Relaxed structures: La3PdGa3Ge2

The amount of Bi in La3PdGa3Ge2 was varied, by putting it in place of one Ge atom in cells of 27 and 18 atoms. In each cell the atoms and the lattice relaxed.

La3PdGa3Ge2 (P-62m), relaxed in PBEsol:
{"group": "P-62m", "cell": {"a": 7.224, "c": 4.366}, "sites": [["Ga", "3g", 0, 0.773, 0.5], ["Ge", "2d", "1/3", "2/3", 0.5], ["La", "3f", 0, 0.41, 0], ["Pd", "1a", 0, 0, 0]]}

La3PdGa3Ge2 (P-62m), relaxed in r2SCAN+SOC:
{"group": "P-62m", "cell": {"a": 7.332, "c": 4.405}, "sites": [["Ga", "3g", 0, 0.7765, 0.5], ["Ge", "2d", "1/3", "2/3", 0.5], ["La", "3f", 0, 0.4085, 0], ["Pd", "1a", 0, 0, 0]]}

La3PdGa3Ge2 (P-62m), relaxed in HSE06:
{"group": "P-62m", "cell": {"a": 7.31, "c": 4.414}, "sites": [["Ga", "3g", 0, 0.7735, 0.5], ["Ge", "2d", "1/3", "2/3", 0.5], ["La", "3f", 0, 0.409, 0], ["Pd", "1a", 0, 0, 0]]}

Bi substituting for Ge in La3PdGa3Ge2 (P-62m), 16.7% Bi, relaxed in r2SCAN:
{"group": "R3", "cell": {"a": 12.833, "c": 13.299}, "sites": [["Bi", "3a", 0, 0, 0.8327], ["Ga", "9b", 0.1377, 0.7428, 0.4988], ["Ga", "9b", 0.1493, 0.7419, 0.8337], ["Ga", "9b", 0.1522, 0.7421, 0.1672], ["Ge", "3a", 0, 0, 0.1675], ["Ge", "3a", 0, 0, 0.5001], ["Ge", "9b", 0.0026, 0.3297, 0.8334], ["La", "9b", 0.0622, 0.1981, 0.3336], ["La", "9b", 0.0644, 0.2023, 0.0068], ["La", "9b", 0.066, 0.2037, 0.66], ["Pd", "9b", 0.0041, 0.6691, 0.9997]]}

Bi substituting for Ge in La3PdGa3Ge2 (P-62m), 16.7% Bi, relaxed in PBEsol:
{"group": "R3", "cell": {"a": 12.625, "c": 13.193}, "sites": [["Bi", "3a", 0, 0, 0.8332], ["Ga", "9b", 0.1413, 0.745, 0.499], ["Ga", "9b", 0.1509, 0.7422, 0.8336], ["Ga", "9b", 0.1547, 0.7441, 0.1672], ["Ge", "3a", 0, 0, 0.1672], ["Ge", "3a", 0, 0, 0.4998], ["Ge", "9b", 0.0014, 0.3292, 0.8334], ["La", "9b", 0.0607, 0.1973, 0.3331], ["La", "9b", 0.0629, 0.2018, 0.0066], ["La", "9b", 0.0642, 0.2025, 0.6605], ["Pd", "9b", 0.0031, 0.6682, 0.9999]]}

Bi substituting for Ge in La3PdGa3Ge2 (P-62m), 16.7% Bi, relaxed in r2SCAN+SOC:
{"group": "R3", "cell": {"a": 12.833, "c": 13.291}, "sites": [["Bi", "3a", 0, 0, 0.8328], ["Ga", "9b", 0.1369, 0.7431, 0.4988], ["Ga", "9b", 0.1495, 0.7418, 0.8336], ["Ga", "9b", 0.1527, 0.7422, 0.1672], ["Ge", "3a", 0, 0, 0.1673], ["Ge", "3a", 0, 0, 0.5003], ["Ge", "9b", 0.0025, 0.33, 0.8334], ["La", "9b", 0.0621, 0.198, 0.3336], ["La", "9b", 0.0644, 0.2023, 0.0065], ["La", "9b", 0.066, 0.2038, 0.6603], ["Pd", "9b", 0.0045, 0.6693, 0.9997]]}

Bi substituting for Ge in La3PdGa3Ge2 (P-62m), 16.7% Bi, relaxed in HSE06:
{"group": "R3", "cell": {"a": 12.782, "c": 13.333}, "sites": [["Bi", "3a", 0, 0, 0.8329], ["Ga", "9b", 0.1395, 0.7443, 0.499], ["Ga", "9b", 0.1511, 0.7422, 0.8337], ["Ga", "9b", 0.1548, 0.7439, 0.1671], ["Ge", "3a", 0, 0, 0.167], ["Ge", "3a", 0, 0, 0.5003], ["Ge", "9b", 0.0015, 0.3306, 0.8334], ["La", "9b", 0.0619, 0.1977, 0.3334], ["La", "9b", 0.0635, 0.2019, 0.0061], ["La", "9b", 0.0653, 0.2031, 0.6606], ["Pd", "9b", 0.0035, 0.6689, 0.9999]]}

Bi substituting for Ge in La3PdGa3Ge2 (P-62m), 25% Bi, relaxed in r2SCAN:
{"group": "P-6", "cell": {"a": 7.442, "c": 8.892}, "sites": [["Bi", "1a", 0, 0, 0], ["Ga", "3j", 0.463, 0.3558, 0], ["Ga", "3k", 0.445, 0.3289, 0.5], ["Ge", "1b", 0, 0, 0.5], ["Ge", "1c", "1/3", "2/3", 0], ["Ge", "1d", "1/3", "2/3", 0.5], ["La", "6l", 0.0724, 0.3407, 0.2585], ["Pd", "2i", "2/3", "1/3", 0.2494]]}

Bi substituting for Ge in La3PdGa3Ge2 (P-62m), 25% Bi, relaxed in PBEsol:
{"group": "P-6", "cell": {"a": 7.317, "c": 8.825}, "sites": [["Bi", "1a", 0, 0, 0], ["Ga", "3j", 0.4597, 0.3566, 0], ["Ga", "3k", 0.4404, 0.3295, 0.5], ["Ge", "1b", 0, 0, 0.5], ["Ge", "1c", "1/3", "2/3", 0], ["Ge", "1d", "1/3", "2/3", 0.5], ["La", "6l", 0.0749, 0.3406, 0.2582], ["Pd", "2i", "2/3", "1/3", 0.2504]]}

Bi substituting for Ge in La3PdGa3Ge2 (P-62m), 25% Bi, relaxed in r2SCAN+SOC:
{"group": "P-6", "cell": {"a": 7.445, "c": 8.882}, "sites": [["Bi", "1a", 0, 0, 0], ["Ga", "3j", 0.4642, 0.357, 0], ["Ga", "3k", 0.4449, 0.3289, 0.5], ["Ge", "1b", 0, 0, 0.5], ["Ge", "1c", "1/3", "2/3", 0], ["Ge", "1d", "1/3", "2/3", 0.5], ["La", "6l", 0.0724, 0.3406, 0.2584], ["Pd", "2i", "2/3", "1/3", 0.2499]]}

Bi substituting for Ge in La3PdGa3Ge2 (P-62m), 25% Bi, relaxed in HSE06:
{"group": "P-6", "cell": {"a": 7.406, "c": 8.919}, "sites": [["Bi", "1a", 0, 0, 0], ["Ga", "3j", 0.46, 0.3561, 0], ["Ga", "3k", 0.4417, 0.3296, 0.5], ["Ge", "1b", 0, 0, 0.5], ["Ge", "1c", "1/3", "2/3", 0], ["Ge", "1d", "1/3", "2/3", 0.5], ["La", "6l", 0.0737, 0.3401, 0.2583], ["Pd", "2i", "2/3", "1/3", 0.2494]]}
